Relaxed structures: W2MoS6

In a sheet of W2MoS6, every S atom was replaced by Se or Te. Each began in the structure of W2MoS6, and the atoms and the in-plane lattice relaxed within its symmetry.

A sheet of W2MoSe6, relaxed in PBEsol (VASP):
9
Lattice="8.6568 0.0001 0 -0.6182 3.2126 0 0 0 16.3176" pbc="T T F"
Se 3.714 0.715 6.484
Se 0.616 1.784 6.489
Se 6.186 2.856 6.489
W 1.856 0.357 8.159
Mo 7.417 1.427 8.159
W 4.335 2.5 8.159
Se 3.714 0.715 9.833
Se 0.616 1.784 9.829
Se 6.186 2.856 9.829

A sheet of W2MoTe6, relaxed in PBEsol (VASP):
9
Lattice="9.2452 -0.0004 0 -0.6604 3.4318 0 0 0 16.6184" pbc="T T F"
Te 3.966 0.763 6.497
Te 0.655 1.906 6.5
Te 6.609 3.051 6.5
W 1.98 0.381 8.309
Mo 7.922 1.524 8.309
W 4.631 2.671 8.309
Te 3.966 0.763 10.121
Te 0.655 1.906 10.119
Te 6.609 3.051 10.119

A sheet of W2MoSe6, held on the lattice of W2MoS6, relaxed in PBEsol (VASP):
9
Lattice="8.3204 0.0001 0 -0.5942 3.0878 0 0 0 16.1418" pbc="T T F"
Se 3.569 0.687 6.345
Se 0.59 1.715 6.351
Se 5.948 2.746 6.353
W 1.784 0.343 8.071
Mo 7.13 1.372 8.071
W 4.166 2.403 8.071
Se 3.569 0.687 9.798
Se 0.59 1.715 9.792
Se 5.948 2.746 9.79
